Computed properties of Ni7Al2Si2 (P-6m2)

This crystal was modelled from Ni7Al2Ge2 (P-6m2; itself made from Ni7Ga2Ge2 by substitution) by replacing Ge by Si.

Method
VASP relaxed the cell in PBEsol, with PBE PAW potentials (Al, Si, Ni), a 500 eV cutoff, Gaussian smearing of 0.1 eV. A copy was also relaxed with the machine-learned potential MACE-MPA-0.

Computing times, on virtual CPUs of a shared server
Method | k-points | One run
PBEsol (VASP) | 9×9×3 | 2.8 min on 1 CPU
r2SCAN (VASP) | 9×9×3 | 6.4 min on 2 CPUs
MACE-MPA-0 | n/a | under 1 s on 1 CPU
One run is the wall time to compute the 11-atom cell from scratch, at fixed geometry with those k-points, plus any analysis of its bands, orbitals and charges, which differs between methods.

The density of states is a broadened average over interpolated bands, and can be 20% or more from the value at the Fermi level itself. The properties listed below are for a state with no moment on Ni.

Structure
The crystal is hexagonal (P-6m2). Its primitive cell in extended XYZ format, in Å:
11
Lattice="1.9346 -3.3509 0 1.9346 3.3509 0 0 0 9.767" pbc="T T T"
Al 1.935 -1.117 0
Al 1.935 -1.117 4.884
Ni 0 0 1.239
Ni 0 0 6.113
Ni 0 0 3.654
Ni 0 0 8.528
Ni 1.935 -1.117 2.471
Ni 1.935 -1.117 7.296
Ni 1.935 1.117 0
Si 1.935 1.117 2.504
Si 1.935 1.117 7.263

Stability
At 0 K, MACE-MPA-0 finds it unstable, with imaginary vibration in a supercell of 44 atoms (down to 50i cm⁻¹).

Properties
Formation energy (eV/atom): PBEsol gives −0.527, MACE-MPA-0 gives −0.466
Volume per atom (Å³): PBEsol gives 11.51, MACE-MPA-0 gives 12.04
Bulk modulus (GPa): MACE-MPA-0 gives 165
Density of states within 0.4 eV of E_F (states/eV per atom): PBEsol gives 0.49

It has no band gap in PBEsol, and the states at the Fermi level are mainly Ni d.